Relaxed structures: SnSi2CGe2

Biaxial strain was applied to SnSi2CGe2 in the (001) plane. Positive strain is tensile. Indices refer to the conventional cell of the ordered crystal (Imm2). The atoms and the rest of the lattice relaxed, so that the only stress is the imposed one.

SnSi2CGe2 (Imm2), -1% biaxial strain in the (001) plane, relaxed in PBEsol (VASP):
{"group": "Imm2", "cell": {"a": 3.577, "b": 3.799, "c": 16.594}, "sites": [["C", "2a", 0, 0, 0.43], ["Ge", "2a", 0, 0, 0.0712], ["Ge", "2a", 0, 0, 0.7439], ["Si", "2b", 0, 0.5, 0.6615], ["Si", "2b", 0, 0.5, 0.9862], ["Sn", "2b", 0, 0.5, 0.3572]]}

SnSi2CGe2 (Imm2), +1% biaxial strain in the (001) plane, relaxed in PBEsol (VASP):
{"group": "Imm2", "cell": {"a": 3.65, "b": 3.876, "c": 16.315}, "sites": [["C", "2b", 0, 0.5, 0.4301], ["Ge", "2b", 0, 0.5, 0.0708], ["Ge", "2b", 0, 0.5, 0.7441], ["Si", "2a", 0, 0, 0.6614], ["Si", "2a", 0, 0, 0.9861], ["Sn", "2a", 0, 0, 0.3575]]}

SnSi2CGe2 (Imm2), +2% biaxial strain in the (001) plane, relaxed in PBEsol (VASP):
{"group": "Imm2", "cell": {"a": 3.686, "b": 3.914, "c": 16.167}, "sites": [["C", "2b", 0, 0.5, 0.4302], ["Ge", "2b", 0, 0.5, 0.0705], ["Ge", "2b", 0, 0.5, 0.7441], ["Si", "2a", 0, 0, 0.6613], ["Si", "2a", 0, 0, 0.9861], ["Sn", "2a", 0, 0, 0.3577]]}

SnSi2CGe2 (Imm2), +2% biaxial strain in the (001) plane, other dimensions held, relaxed in PBEsol (VASP):
{"group": "Imm2", "cell": {"a": 3.686, "b": 3.914, "c": 16.455}, "sites": [["C", "2b", 0, 0.5, 0.4301], ["Ge", "2b", 0, 0.5, 0.0708], ["Ge", "2b", 0, 0.5, 0.7441], ["Si", "2a", 0, 0, 0.6613], ["Si", "2a", 0, 0, 0.9863], ["Sn", "2a", 0, 0, 0.3573]]}
